Relaxed structures: CsSnClIBr

A uniaxial stress strained CsSnClIBr along [100]. Positive strain is tensile. The atoms and the rest of the lattice relaxed, so that the only stress is the imposed one.

CsSnClIBr (P4/mmm), unstable to distortion according to a learned potential, relaxed in r2SCAN (VASP):
{"group": "P4/mmm", "cell": {"a": 6.095, "c": 22.134}, "sites": [["Br", "4i", 0, 0.5, 0.1232], ["Cl", "1a", 0, 0, 0], ["Cl", "1b", 0, 0, 0.5], ["Cl", "2g", 0, 0, 0.2477], ["Cs", "1c", 0.5, 0.5, 0], ["Cs", "1d", 0.5, 0.5, 0.5], ["Cs", "2h", 0.5, 0.5, 0.2388], ["I", "4i", 0, 0.5, 0.3713], ["Sn", "2g", 0, 0, 0.1247], ["Sn", "2g", 0, 0, 0.3748]]}

CsSnClIBr (P4/mmm), unstable to distortion according to a learned potential, relaxed in PBE (VASP):
{"group": "P4/mmm", "cell": {"a": 6.162, "c": 22.369}, "sites": [["Br", "4i", 0, 0.5, 0.1234], ["Cl", "1a", 0, 0, 0], ["Cl", "1b", 0, 0, 0.5], ["Cl", "2g", 0, 0, 0.2474], ["Cs", "1c", 0.5, 0.5, 0], ["Cs", "1d", 0.5, 0.5, 0.5], ["Cs", "2h", 0.5, 0.5, 0.2387], ["I", "4i", 0, 0.5, 0.3715], ["Sn", "2g", 0, 0, 0.1247], ["Sn", "2g", 0, 0, 0.3749]]}

CsSnClIBr (P4/mmm), -2.4% uniaxial strain along [100], relaxed in r2SCAN (VASP):
{"group": "Pmmm", "cell": {"a": 5.948, "b": 6.11, "c": 22.223}, "sites": [["Br", "2r", 0, 0.5, 0.1226], ["Br", "2s", 0.5, 0, 0.1225], ["Cl", "1a", 0, 0, 0], ["Cl", "1c", 0, 0, 0.5], ["Cl", "2q", 0, 0, 0.2475], ["Cs", "1f", 0.5, 0.5, 0], ["Cs", "1h", 0.5, 0.5, 0.5], ["Cs", "2t", 0.5, 0.5, 0.2381], ["I", "2r", 0, 0.5, 0.372], ["I", "2s", 0.5, 0, 0.3661], ["Sn", "2q", 0, 0, 0.1245], ["Sn", "2q", 0, 0, 0.3748]]}

CsSnClIBr (P4/mmm), -2.4% uniaxial strain along [100], relaxed in PBE (VASP):
{"group": "Pmmm", "cell": {"a": 6.014, "b": 6.182, "c": 22.467}, "sites": [["Br", "2r", 0, 0.5, 0.123], ["Br", "2s", 0.5, 0, 0.1225], ["Cl", "1a", 0, 0, 0], ["Cl", "1c", 0, 0, 0.5], ["Cl", "2q", 0, 0, 0.2472], ["Cs", "1f", 0.5, 0.5, 0], ["Cs", "1h", 0.5, 0.5, 0.5], ["Cs", "2t", 0.5, 0.5, 0.2379], ["I", "2r", 0, 0.5, 0.3734], ["I", "2s", 0.5, 0, 0.3649], ["Sn", "2q", 0, 0, 0.1246], ["Sn", "2q", 0, 0, 0.3749]]}

CsSnClIBr (P4/mmm), -1.2% uniaxial strain along [100], relaxed in r2SCAN (VASP):
{"group": "Pmmm", "cell": {"a": 6.021, "b": 6.102, "c": 22.174}, "sites": [["Br", "2r", 0, 0.5, 0.123], ["Br", "2s", 0.5, 0, 0.123], ["Cl", "1a", 0, 0, 0], ["Cl", "1c", 0, 0, 0.5], ["Cl", "2q", 0, 0, 0.2476], ["Cs", "1f", 0.5, 0.5, 0], ["Cs", "1h", 0.5, 0.5, 0.5], ["Cs", "2t", 0.5, 0.5, 0.2387], ["I", "2r", 0, 0.5, 0.3714], ["I", "2s", 0.5, 0, 0.37], ["Sn", "2q", 0, 0, 0.1247], ["Sn", "2q", 0, 0, 0.3748]]}

CsSnClIBr (P4/mmm), -1.2% uniaxial strain along [100], relaxed in PBE (VASP):
{"group": "Pmmm", "cell": {"a": 6.088, "b": 6.171, "c": 22.411}, "sites": [["Br", "2r", 0, 0.5, 0.1232], ["Br", "2s", 0.5, 0, 0.1233], ["Cl", "1a", 0, 0, 0], ["Cl", "1c", 0, 0, 0.5], ["Cl", "2q", 0, 0, 0.2474], ["Cs", "1f", 0.5, 0.5, 0], ["Cs", "1h", 0.5, 0.5, 0.5], ["Cs", "2t", 0.5, 0.5, 0.2387], ["I", "2r", 0, 0.5, 0.3717], ["I", "2s", 0.5, 0, 0.3705], ["Sn", "2q", 0, 0, 0.1247], ["Sn", "2q", 0, 0, 0.3749]]}

CsSnClIBr (P4/mmm), +1.2% uniaxial strain along [100], relaxed in r2SCAN (VASP):
{"group": "Pmmm", "cell": {"a": 6.087, "b": 6.168, "c": 22.098}, "sites": [["Br", "2r", 0, 0.5, 0.3767], ["Br", "2s", 0.5, 0, 0.3766], ["Cl", "1a", 0, 0, 0], ["Cl", "1c", 0, 0, 0.5], ["Cl", "2q", 0, 0, 0.2523], ["Cs", "1f", 0.5, 0.5, 0], ["Cs", "1h", 0.5, 0.5, 0.5], ["Cs", "2t", 0.5, 0.5, 0.2612], ["I", "2r", 0, 0.5, 0.1281], ["I", "2s", 0.5, 0, 0.1288], ["Sn", "2q", 0, 0, 0.1252], ["Sn", "2q", 0, 0, 0.3753]]}

CsSnClIBr (P4/mmm), +1.2% uniaxial strain along [100], relaxed in PBE (VASP):
{"group": "Pmmm", "cell": {"a": 6.153, "b": 6.236, "c": 22.33}, "sites": [["Br", "2r", 0, 0.5, 0.3766], ["Br", "2s", 0.5, 0, 0.3765], ["Cl", "1a", 0, 0, 0], ["Cl", "1c", 0, 0, 0.5], ["Cl", "2q", 0, 0, 0.2525], ["Cs", "1f", 0.5, 0.5, 0], ["Cs", "1h", 0.5, 0.5, 0.5], ["Cs", "2t", 0.5, 0.5, 0.2613], ["I", "2r", 0, 0.5, 0.1278], ["I", "2s", 0.5, 0, 0.1286], ["Sn", "2q", 0, 0, 0.1251], ["Sn", "2q", 0, 0, 0.3752]]}

CsSnClIBr (P4/mmm), +2.4% uniaxial strain along [100], relaxed in r2SCAN (VASP):
{"group": "Pmmm", "cell": {"a": 6.08, "b": 6.241, "c": 22.064}, "sites": [["Br", "2r", 0, 0.5, 0.3767], ["Br", "2s", 0.5, 0, 0.3765], ["Cl", "1a", 0, 0, 0], ["Cl", "1c", 0, 0, 0.5], ["Cl", "2q", 0, 0, 0.2523], ["Cs", "1f", 0.5, 0.5, 0], ["Cs", "1h", 0.5, 0.5, 0.5], ["Cs", "2t", 0.5, 0.5, 0.2613], ["I", "2r", 0, 0.5, 0.1278], ["I", "2s", 0.5, 0, 0.1288], ["Sn", "2q", 0, 0, 0.1252], ["Sn", "2q", 0, 0, 0.3752]]}

CsSnClIBr (P4/mmm), +2.4% uniaxial strain along [100], relaxed in PBE (VASP):
{"group": "Pmmm", "cell": {"a": 6.144, "b": 6.31, "c": 22.295}, "sites": [["Br", "2r", 0, 0.5, 0.3765], ["Br", "2s", 0.5, 0, 0.3764], ["Cl", "1a", 0, 0, 0], ["Cl", "1c", 0, 0, 0.5], ["Cl", "2q", 0, 0, 0.2525], ["Cs", "1f", 0.5, 0.5, 0], ["Cs", "1h", 0.5, 0.5, 0.5], ["Cs", "2t", 0.5, 0.5, 0.2613], ["I", "2r", 0, 0.5, 0.1274], ["I", "2s", 0.5, 0, 0.1286], ["Sn", "2q", 0, 0, 0.1251], ["Sn", "2q", 0, 0, 0.3752]]}

CsSnClIBr (P4/mmm), +2.4% uniaxial strain along [100], other dimensions held, relaxed in r2SCAN (VASP):
{"group": "Pmmm", "cell": {"a": 6.095, "b": 6.241, "c": 22.134}, "sites": [["Br", "2r", 0, 0.5, 0.3766], ["Br", "2s", 0.5, 0, 0.3763], ["Cl", "1a", 0, 0, 0], ["Cl", "1c", 0, 0, 0.5], ["Cl", "2q", 0, 0, 0.2523], ["Cs", "1f", 0.5, 0.5, 0], ["Cs", "1h", 0.5, 0.5, 0.5], ["Cs", "2t", 0.5, 0.5, 0.2612], ["I", "2r", 0, 0.5, 0.1277], ["I", "2s", 0.5, 0, 0.1286], ["Sn", "2q", 0, 0, 0.1251], ["Sn", "2q", 0, 0, 0.3752]]}

CsSnClIBr (P4/mmm), +2.4% uniaxial strain along [100], other dimensions held, relaxed in PBE (VASP):
{"group": "Pmmm", "cell": {"a": 6.162, "b": 6.31, "c": 22.369}, "sites": [["Br", "2r", 0, 0.5, 0.3764], ["Br", "2s", 0.5, 0, 0.3762], ["Cl", "1a", 0, 0, 0], ["Cl", "1c", 0, 0, 0.5], ["Cl", "2q", 0, 0, 0.2526], ["Cs", "1f", 0.5, 0.5, 0], ["Cs", "1h", 0.5, 0.5, 0.5], ["Cs", "2t", 0.5, 0.5, 0.2614], ["I", "2r", 0, 0.5, 0.1273], ["I", "2s", 0.5, 0, 0.1284], ["Sn", "2q", 0, 0, 0.1251], ["Sn", "2q", 0, 0, 0.3752]]}
